Trigonal IrPdO2 from first principles

IrPdO2 was modelled from RhPdO2 (R-3m) by replacing Rh by Ir.

Method
Structure relaxed by r2SCAN in a DFT program. Relaxed separately: the hybrid HSE06.

Computing times, on virtual CPUs of a shared AMD EPYC server
Method | k-points | One run
r2SCAN | 14×14×14 | 59 s on 1 CPU
r2SCAN+rVV10 | 14×14×14 | 30 s on 1 CPU
HSE06 | 11×11×11 | 22 s on 6 CPUs
HISS+SOC | 11×11×11 | 71 s on 16 CPUs
PBEsol+DMFT (w2dynamics) | 14×14×14 | not given
One run is the wall time to compute the 4-atom cell from scratch, at fixed geometry with those k-points, plus any analysis of its bands, orbitals and charges, which differs between methods. DMFT's k-points and times are for primitive cells, which can have fewer atoms, and one run covers its bands and all the iterations of its loop.

The plasma energy is the unscreened one, from the bands' slopes on the Fermi surface, which was sampled on a fine grid of its own, and not on the k-mesh. It is not the plasmon's energy, which is shifted by transitions between bands. Among metals that have been measured, Drude fits to optical data mostly come within 10% of such values for simple and noble metals. They are up to about 40% lower for transition metals and their compounds, and lower still for strongly correlated ones. The mean over directions is a root mean square, and can be far from the value in any one direction: here the values in the basal plane and along c differ by a factor of up to 6.4. In so anisotropic a metal, the value for the direction that conducts least is rough, and can be off twofold or more. Spin-orbit coupling can matter with Ir: in tests on metals with 5d elements, it lowered the plasma energy by 5% typically and 17% at most. The resistivity is only the part that phonons cause in a perfect, ordered crystal, by the Boltzmann equation with harmonic phonons and no thermal expansion. In tests, half of 74 compounds measured 1.1 to 2 times r2SCAN's value, or 1.2 to 2.1 times PBEsol's, in part from their defects. A quarter measured more, carbides often several times as much, and a few about a third less than was computed. Oxides are less sure: in IrO₂, both functionals give only about a quarter of a clean crystal's value. Spin-orbit coupling is left out, and can matter with Ir: in tests with Ta, W, Re, Ir and Pt, leaving it out put the resistivity 4 to 36% low. The mean over directions is the inverse of the mean conductivity, and is near a polycrystal's value. HSE06 tends to make a metal's bands too wide and its moments too large, so a GGA is often nearer to measurement.

Structure
The crystal is trigonal (R-3m). Its primitive cell in extended XYZ format, in Å:
4
Lattice="1.5664 2.7131 0 -1.5664 2.7131 0 0 -1.8087 5.9258" pbc="T T T"
O 0 0 2.015
O 0 3.617 3.911
Ir 0 1.809 2.963
Pd 0 0 0

Properties
Method | Formation energy (eV/atom) | Volume per atom (Å³) | Resistivity from phonons at 300 K (mean over directions), in μΩ cm | Drude plasma energy (mean over directions), in eV
r2SCAN | −0.503 | 12.59 | 22.8 | 3.06
HSE06 | −0.516 | 12.42 | n/a | n/a

It has no band gap in r2SCAN, and the states at the Fermi level are mainly Pd d and Ir d. It has none in HSE06 or HISS+SOC either. Dynamical mean-field theory (PBEsol+DMFT in w2dynamics; U = 5.2 eV and J = 0.7 eV on Pd d; a static U of 8 eV on O p) describes the paramagnet at 600 K. Such results depend on U and J, and some true Mott insulators stay metals. The paramagnet is a Fermi liquid. It has a mass enhancement of 1.1 and no large unscreened d moment.

Stability
At 0 K, r2SCAN finds no imaginary vibration in a supercell of 500 atoms.